Relaxed structures: Au2AgIn

Superlattices of Au2AgIn and Cu2AgIn were built with (100) interfaces. Each has n planes of Au and then n of Cu, and n was varied. Indices refer to the conventional cell of the ordered crystal (Pmmn). Each stands free: its atoms and lattice relaxed, so the two kinds of layer share one in-plane lattice. The two pure crystals are given unstrained, in the same structure.

CuAuAgIn (Pmm2), 1 + 1 superlattice, relaxed in PBEsol (VASP):
{"group": "Pmm2", "cell": {"a": 4.536, "b": 5.912, "c": 4.953}, "sites": [["Ag", "1a", 0, 0, 0.3224], ["Ag", "1d", 0.5, 0.5, 0.6654], ["Au", "2g", 0, 0.2492, 0.8426], ["Cu", "2h", 0.5, 0.254, 0.1665], ["In", "1b", 0, 0.5, 0.3238], ["In", "1c", 0.5, 0, 0.6702]]}
